Relaxed structures: Ga5P3As2

In Ga5P3As2 at 2 GPa, every Ga atom was replaced by Al or In. Each began in the structure of Ga5P3As2, and the atoms and the lattice relaxed at 2 GPa within its symmetry.

Al5P3As2 (Cm), at 2 GPa, relaxed in PBEsol:
{"group": "Cm", "cell": {"a": 12.914, "b": 3.895, "c": 9.536, "beta": 119.52}, "sites": [["Al", "2a", 0.0043, 0, 0.0022], ["Al", "2a", 0.1044, 0.5, 0.3996], ["Al", "2a", 0.1942, 0, 0.7902], ["Al", "2a", 0.2969, 0.5, 0.1994], ["Al", "2a", 0.4002, 0, 0.6086], ["As", "2a", 0.299, 0.5, 0.9462], ["As", "2a", 0.402, 0, 0.355], ["P", "2a", 0.0997, 0.5, 0.1496], ["P", "2a", 0.1998, 0, 0.547], ["P", "2a", 0.4995, 0.5, 0.7522]]}

Al5P3As2 (Cm), at 2 GPa, relaxed in r2SCAN:
{"group": "Cm", "cell": {"a": 12.934, "b": 3.901, "c": 9.551, "beta": 119.51}, "sites": [["Al", "2a", 0.0998, 0.5, 0.392], ["Al", "2a", 0.2031, 0, 0.8006], ["Al", "2a", 0.3055, 0.5, 0.2092], ["Al", "2a", 0.3958, 0, 0.6004], ["Al", "2a", 0.4959, 0.5, 0.998], ["As", "2a", 0.0982, 0.5, 0.6455], ["As", "2a", 0.201, 0, 0.0535], ["P", "2a", 0.0005, 0, 0.2479], ["P", "2a", 0.3001, 0.5, 0.4527], ["P", "2a", 0.4002, 0, 0.8503]]}

In5P3As2 (Cm), at 2 GPa, relaxed in PBEsol:
{"group": "Cm", "cell": {"a": 13.84, "b": 4.173, "c": 10.219, "beta": 119.53}, "sites": [["As", "2a", 0.2991, 0.5, 0.9465], ["As", "2a", 0.4021, 0, 0.3551], ["In", "2a", 0.0041, 0, 0.0023], ["In", "2a", 0.1041, 0.5, 0.3993], ["In", "2a", 0.1943, 0, 0.7904], ["In", "2a", 0.2972, 0.5, 0.1995], ["In", "2a", 0.4001, 0, 0.6085], ["P", "2a", 0.0998, 0.5, 0.1494], ["P", "2a", 0.1996, 0, 0.5469], ["P", "2a", 0.4995, 0.5, 0.7521]]}

In5P3As2 (Cm), at 2 GPa, relaxed in r2SCAN:
{"group": "Cm", "cell": {"a": 13.904, "b": 4.192, "c": 10.267, "beta": 119.52}, "sites": [["As", "2a", 0.2991, 0.5, 0.9466], ["As", "2a", 0.402, 0, 0.3548], ["In", "2a", 0.0039, 0, 0.0022], ["In", "2a", 0.104, 0.5, 0.3994], ["In", "2a", 0.1945, 0, 0.7908], ["In", "2a", 0.2973, 0.5, 0.1995], ["In", "2a", 0.4001, 0, 0.608], ["P", "2a", 0.0998, 0.5, 0.1495], ["P", "2a", 0.1997, 0, 0.5471], ["P", "2a", 0.4995, 0.5, 0.7521]]}
